Computed properties of Co3PtSi8 (Pm-3m)

Co3PtSi8 was derived from CoSi2 (Fm-3m) by replacing 25% of the Co by Pt in an ordered pattern.

The geometry is from r2SCAN (500 eV cutoff) under symmetry constraints. Values from the hybrid HSE06, PBEsol and the machine-learned potential PET-OMat-S follow a separate relaxation.

Computing times, on virtual CPUs of a shared AMD EPYC server
Method | k-points | One run
r2SCAN | 6×6×6 | 31 s on 1 CPU
PBEsol | 6×6×6 | 19 s on 1 CPU
r2SCAN (second run) | 6×6×6 | 13 s on 1 CPU
HSE06 | 6×6×6 | 36 s on 6 CPUs
HISS | 6×6×6 | 36 s on 6 CPUs
PET-OMat-S | n/a | under 1 s on 1 CPU
PBEsol+DMFT (w2dynamics) | 8×8×8 | not given
One run is the wall time to compute the 12-atom cell from scratch, at fixed geometry with those k-points, plus any analysis of its bands, orbitals and charges, which differs between methods. DMFT's k-points and times are for primitive cells, which can have fewer atoms, and one run covers its bands and all the iterations of its loop.

The properties listed below are for a state with no moment on Co. HSE06 tends to make a metal's bands too wide and its moments too large, so a GGA is often nearer to measurement. The density of states is a broadened average over interpolated bands, and can be 20% or more from the value at the Fermi level itself.

The crystal is cubic (Pm-3m). Its primitive cell in POSCAR format:
Co3PtSi8
1.0
-5.4213 0 0
0 0 5.4213
0 5.4213 0
Si Pt Co
8 1 3
Direct
0.7389 0.2611 0.2611
0.7389 0.7389 0.7389
0.2611 0.2611 0.7389
0.2611 0.7389 0.2611
0.2611 0.7389 0.7389
0.2611 0.2611 0.2611
0.7389 0.7389 0.2611
0.7389 0.2611 0.7389
0 0 0
0 0.5 0.5
0.5 0 0.5
0.5 0.5 0

Formation energy (eV/atom): r2SCAN gives −0.419, HSE06 gives −0.375, PBEsol gives −0.559, PET-OMat-S gives −0.451
Volume per atom (Å³): r2SCAN gives 13.28, HSE06 gives 13.16, PBEsol gives 13.27, PET-OMat-S gives 13.65
Bulk modulus (GPa): HSE06 gives 199, PBEsol gives 180, PET-OMat-S gives 165
Density of states within 0.4 eV of E_F (states/eV per atom): r2SCAN gives 0.29, HSE06 gives 0.24, PBEsol gives 0.32
Shear modulus (GPa): HSE06 gives 45, PET-OMat-S gives 56
Debye temperature from elasticity (K): HSE06 gives 382, PET-OMat-S gives 424

It has no band gap in r2SCAN, and the states at the Fermi level are mainly Si p and Co d. It has none in HSE06 or HISS either. Dynamical mean-field theory (PBEsol+DMFT in w2dynamics; U = 7.3 eV and J = 0.88 eV on Co d) describes the paramagnet at 600 K. Such results depend on U and J. The paramagnet is a Fermi liquid. It has a mass enhancement of 1.1 and no large unscreened d moment.

At 0 K, r2SCAN finds no imaginary vibration at the zone centre.